Relaxed structures: CoMn2TiO6

In CoMn2TiO6, one Mn atom in 8 (site 1 of 2) was replaced by Mg, Cd or Sn. All runs used one cell of 40 atoms, in which the atoms and the lattice relaxed.

CoMn2TiO6 (R3), spin-polarized, relaxed in r2SCAN (VASP):
{"group": "R3", "cell": {"a": 5.01, "c": 13.933}, "sites": [["Co", "3a", 0, 0, 0.0015], ["Mn", "3a", 0, 0, 0.2071], ["Mn", "3a", 0, 0, 0.7181], ["O", "9b", 0.0207, 0.3087, 0.1165], ["O", "9b", 0.0311, 0.6894, 0.2726], ["Ti", "3a", 0, 0, 0.5118]]}

CoMn2TiO6 (R3), spin-polarized, relaxed in N12 (VASP) (doubtful):
{"group": "R3", "cell": {"a": 4.828, "c": 13.763}, "sites": [["Co", "3a", 0, 0, 0.9867], ["Mn", "3a", 0, 0, 0.2952], ["Mn", "3a", 0, 0, 0.7902], ["O", "9b", 0.0062, 0.3151, 0.8863], ["O", "9b", 0.0145, 0.6511, 0.057], ["Ti", "3a", 0, 0, 0.4924]]}

Mg substituting for Mn (site 1 of 2) in CoMn2TiO6 (R3), 1 in 8, spin-polarized, relaxed in r2SCAN (VASP):
{"group": "R3", "cell": {"a": 10.032, "c": 13.797}, "sites": [["Co", "3a", 0, 0, 0.0085], ["Co", "9b", 0.167, 0.3374, 0.3348], ["Mg", "3a", 0, 0, 0.2194], ["Mn", "3a", 0, 0, 0.7149], ["Mn", "9b", 0.0016, 0.501, 0.711], ["Mn", "9b", 0.1647, 0.3361, 0.5417], ["O", "9b", 0.0008, 0.6783, 0.9393], ["O", "9b", 0.0054, 0.8423, 0.1154], ["O", "9b", 0.0105, 0.1604, 0.6029], ["O", "9b", 0.011, 0.1795, 0.9443], ["O", "9b", 0.0125, 0.8371, 0.4432], ["O", "9b", 0.0183, 0.3454, 0.4506], ["O", "9b", 0.1608, 0.6816, 0.45], ["O", "9b", 0.1713, 0.4729, 0.9499], ["Ti", "3a", 0, 0, 0.5049], ["Ti", "9b", 0.1613, 0.8261, 0.842]]}

Mg substituting for Mn (site 1 of 2) in CoMn2TiO6 (R3), 1 in 8, spin-polarized, relaxed in PBEsol (VASP):
{"group": "R3", "cell": {"a": 9.852, "c": 13.748}, "sites": [["Co", "3a", 0, 0, 0.0113], ["Co", "9b", 0.1689, 0.8308, 0.3404], ["Mg", "3a", 0, 0, 0.2191], ["Mn", "3a", 0, 0, 0.7089], ["Mn", "9b", 0.0046, 0.5039, 0.708], ["Mn", "9b", 0.1657, 0.3346, 0.5417], ["O", "9b", 0.0024, 0.6787, 0.9413], ["O", "9b", 0.0026, 0.8412, 0.1135], ["O", "9b", 0.0043, 0.1757, 0.9417], ["O", "9b", 0.0096, 0.1604, 0.6059], ["O", "9b", 0.0121, 0.3362, 0.4483], ["O", "9b", 0.0137, 0.8339, 0.4458], ["O", "9b", 0.1665, 0.6813, 0.4481], ["O", "9b", 0.1681, 0.4732, 0.9495], ["Ti", "3a", 0, 0, 0.5058], ["Ti", "9b", 0.0004, 0.502, 0.5083]]}

Mg substituting for Mn (site 1 of 2) in CoMn2TiO6 (R3), 1 in 8, spin-polarized, relaxed in N12 (VASP) (doubtful):
{"group": "R3", "cell": {"a": 9.715, "c": 13.673}, "sites": [["Co", "3a", 0, 0, 0.0164], ["Co", "9b", 0.1688, 0.3397, 0.3456], ["Mg", "3a", 0, 0, 0.217], ["Mn", "3a", 0, 0, 0.7035], ["Mn", "9b", 0.0013, 0.5027, 0.7046], ["Mn", "9b", 0.1681, 0.3366, 0.5438], ["O", "9b", 0.001, 0.8418, 0.1087], ["O", "9b", 0.002, 0.3442, 0.1155], ["O", "9b", 0.0061, 0.6802, 0.9404], ["O", "9b", 0.0062, 0.1741, 0.9447], ["O", "9b", 0.0116, 0.1593, 0.6099], ["O", "9b", 0.0117, 0.8314, 0.4469], ["O", "9b", 0.1675, 0.4753, 0.947], ["O", "9b", 0.1727, 0.1605, 0.7801], ["Ti", "3a", 0, 0, 0.505], ["Ti", "9b", 0.0004, 0.4997, 0.5066]]}

Cd substituting for Mn (site 1 of 2) in CoMn2TiO6 (R3), 1 in 8, spin-polarized, relaxed in r2SCAN (VASP):
{"group": "R3", "cell": {"a": 10.132, "c": 13.853}, "sites": [["Cd", "3a", 0, 0, 0.2329], ["Co", "3a", 0, 0, 0.0076], ["Co", "9b", 0.1717, 0.3441, 0.3358], ["Mn", "3a", 0, 0, 0.7138], ["Mn", "9b", 0.0056, 0.5018, 0.7119], ["Mn", "9b", 0.1656, 0.3361, 0.5422], ["O", "9b", 0.0027, 0.6774, 0.9378], ["O", "9b", 0.0099, 0.1746, 0.9451], ["O", "9b", 0.01, 0.8373, 0.4405], ["O", "9b", 0.0133, 0.1598, 0.6021], ["O", "9b", 0.0206, 0.3473, 0.452], ["O", "9b", 0.1511, 0.4553, 0.9521], ["O", "9b", 0.1622, 0.6823, 0.4502], ["O", "9b", 0.1671, 0.1649, 0.1108], ["Ti", "3a", 0, 0, 0.5027], ["Ti", "9b", 0.0023, 0.5072, 0.5082]]}

Cd substituting for Mn (site 1 of 2) in CoMn2TiO6 (R3), 1 in 8, spin-polarized, relaxed in PBEsol (VASP):
{"group": "R3", "cell": {"a": 9.941, "c": 13.828}, "sites": [["Cd", "3a", 0, 0, 0.2323], ["Co", "3a", 0, 0, 0.0101], ["Co", "9b", 0.17, 0.825, 0.3405], ["Mn", "3a", 0, 0, 0.7078], ["Mn", "9b", 0.0087, 0.5053, 0.7097], ["Mn", "9b", 0.1673, 0.3348, 0.5415], ["O", "9b", 0.0018, 0.1709, 0.9405], ["O", "9b", 0.0043, 0.6778, 0.94], ["O", "9b", 0.0128, 0.1604, 0.6045], ["O", "9b", 0.0135, 0.8346, 0.4445], ["O", "9b", 0.0138, 0.338, 0.4498], ["O", "9b", 0.1477, 0.4556, 0.9528], ["O", "9b", 0.1669, 0.6816, 0.4482], ["O", "9b", 0.1676, 0.1625, 0.1091], ["Ti", "3a", 0, 0, 0.5044], ["Ti", "9b", 0.0046, 0.5032, 0.5081]]}

Cd substituting for Mn (site 1 of 2) in CoMn2TiO6 (R3), 1 in 8, spin-polarized, relaxed in N12 (VASP) (doubtful):
{"group": "R3", "cell": {"a": 9.809, "c": 13.745}, "sites": [["Cd", "3a", 0, 0, 0.2318], ["Co", "3a", 0, 0, 0.0154], ["Co", "9b", 0.1732, 0.3496, 0.3464], ["Mn", "3a", 0, 0, 0.7013], ["Mn", "9b", 0.0074, 0.5051, 0.7067], ["Mn", "9b", 0.1673, 0.8297, 0.5435], ["O", "9b", 0.0035, 0.1684, 0.9438], ["O", "9b", 0.0047, 0.6586, 0.605], ["O", "9b", 0.0119, 0.3348, 0.4511], ["O", "9b", 0.0126, 0.8324, 0.4448], ["O", "9b", 0.015, 0.1588, 0.608], ["O", "9b", 0.1449, 0.4558, 0.9513], ["O", "9b", 0.1662, 0.1594, 0.1043], ["O", "9b", 0.1718, 0.1599, 0.7791], ["Ti", "3a", 0, 0, 0.5023], ["Ti", "9b", 0.0046, 0.5023, 0.5066]]}

Sn substituting for Mn (site 1 of 2) in CoMn2TiO6 (R3), 1 in 8, spin-polarized, relaxed in r2SCAN (VASP) (doubtful: two programs disagree under PBEsol):
{"group": "R3", "cell": {"a": 10.127, "c": 14.003}, "sites": [["Co", "3a", 0, 0, 0.9989], ["Co", "9b", 0.169, 0.8295, 0.3352], ["Mn", "3a", 0, 0, 0.7154], ["Mn", "9b", 0.0018, 0.5015, 0.2065], ["Mn", "9b", 0.0028, 0.5021, 0.7204], ["O", "9b", 0.0017, 0.1779, 0.9375], ["O", "9b", 0.0031, 0.6806, 0.9374], ["O", "9b", 0.0137, 0.1619, 0.6051], ["O", "9b", 0.023, 0.8445, 0.4498], ["O", "9b", 0.0241, 0.3444, 0.4505], ["O", "9b", 0.1592, 0.681, 0.4487], ["O", "9b", 0.1643, 0.1455, 0.1145], ["O", "9b", 0.1652, 0.4794, 0.9443], ["Sn", "3a", 0, 0, 0.2142], ["Ti", "3a", 0, 0, 0.5105], ["Ti", "9b", 0.0111, 0.5046, 0.5115]]}

Sn substituting for Mn (site 1 of 2) in CoMn2TiO6 (R3), 1 in 8, spin-polarized, relaxed in PBEsol (VASP) (doubtful: two programs disagree under PBEsol):
{"group": "R3", "cell": {"a": 9.937, "c": 13.913}, "sites": [["Co", "3a", 0, 0, 0.007], ["Co", "9b", 0.1683, 0.8264, 0.3408], ["Mn", "3a", 0, 0, 0.7062], ["Mn", "9b", 0.002, 0.5003, 0.2071], ["Mn", "9b", 0.0056, 0.5057, 0.7134], ["O", "9b", 0.0025, 0.1752, 0.9393], ["O", "9b", 0.0029, 0.6795, 0.94], ["O", "9b", 0.01, 0.1602, 0.6051], ["O", "9b", 0.0138, 0.3371, 0.4487], ["O", "9b", 0.018, 0.838, 0.4468], ["O", "9b", 0.1631, 0.1545, 0.1155], ["O", "9b", 0.1632, 0.4747, 0.9481], ["O", "9b", 0.1669, 0.6824, 0.4461], ["Sn", "3a", 0, 0, 0.2173], ["Ti", "3a", 0, 0, 0.507], ["Ti", "9b", 0.0167, 0.5072, 0.5108]]}

Sn substituting for Mn (site 1 of 2) in CoMn2TiO6 (R3), 1 in 8, spin-polarized, relaxed in N12 (VASP) (doubtful):
{"group": "R3", "cell": {"a": 9.807, "c": 13.823}, "sites": [["Co", "3a", 0, 0, 0.0114], ["Co", "9b", 0.1711, 0.8278, 0.345], ["Mn", "3a", 0, 0, 0.6993], ["Mn", "9b", 0.0017, 0.4997, 0.2078], ["Mn", "9b", 0.0062, 0.5079, 0.709], ["O", "9b", 0.0015, 0.3415, 0.1159], ["O", "9b", 0.0035, 0.1761, 0.94], ["O", "9b", 0.0047, 0.683, 0.9401], ["O", "9b", 0.0101, 0.1576, 0.6072], ["O", "9b", 0.0155, 0.8343, 0.4465], ["O", "9b", 0.1635, 0.1602, 0.1158], ["O", "9b", 0.1647, 0.4746, 0.9499], ["O", "9b", 0.1733, 0.1588, 0.7772], ["Sn", "3a", 0, 0, 0.2166], ["Ti", "3a", 0, 0, 0.5041], ["Ti", "9b", 0.0202, 0.5085, 0.5094]]}
